Computed properties of HfNbN2 (P3m1)

This crystal was derived from TiNbN2 (P3m1; itself made from NbN by substitution) by replacing Ti by Hf.

The geometry is from LDA (VASP, 520 eV cutoff) under symmetry constraints. Values from the machine-learned potential MACE-MPA-0 follow a separate relaxation.

Computing times, on virtual CPUs of a shared server
Method | k-points | One run
LDA (VASP) | 14×14×7 | 81 s on 1 CPU
r2SCAN (VASP) | 14×14×7 | 3.9 min on 2 CPUs
MACE-MPA-0 | n/a | under 1 s on 1 CPU
One run is the wall time to compute the 4-atom cell from scratch, at fixed geometry with those k-points, plus any analysis of its bands, orbitals and charges, which differs between methods.

A machine-learned potential finds that this structure, once disturbed, distorts and gains at least 22 meV per atom. The Fermi velocity is from interpolated bands, which at times puts it 10 to 20% too low. The density of states is a broadened average over interpolated bands, and can be 20% or more from the value at the Fermi level itself.

Property | LDA | MACE-MPA-0
Formation energy (eV/atom) | −1.333 | −1.132
Volume per atom (Å³) | 13.43 | 13.72
Bulk modulus (GPa) | n/a | 203
Density of states at E_F (states/eV per atom) | 0.74 | n/a
Mean Fermi velocity (10⁵ m/s) | 2.6 | n/a

It has no band gap in LDA, and the states at the Fermi level are mainly Nb d and Hf d.

At 0 K, MACE-MPA-0 finds it unstable, with imaginary vibration in a supercell of 16 atoms (down to 110i cm⁻¹).

data_HfNbN2
_symmetry_space_group_name_H-M 'P3m1'
_symmetry_Int_Tables_number 156
_cell_length_a 3.264
_cell_length_b 3.264
_cell_length_c 5.821
_cell_angle_alpha 90
_cell_angle_beta 90
_cell_angle_gamma 120
loop_
_atom_site_label
_atom_site_fract_x
_atom_site_fract_y
_atom_site_fract_z
N1 0.3333 0.6667 0.3645
N2 0.6667 0.3333 0.8689
Hf1 0.3333 0.6667 0.014
Nb1 0.6667 0.3333 0.5226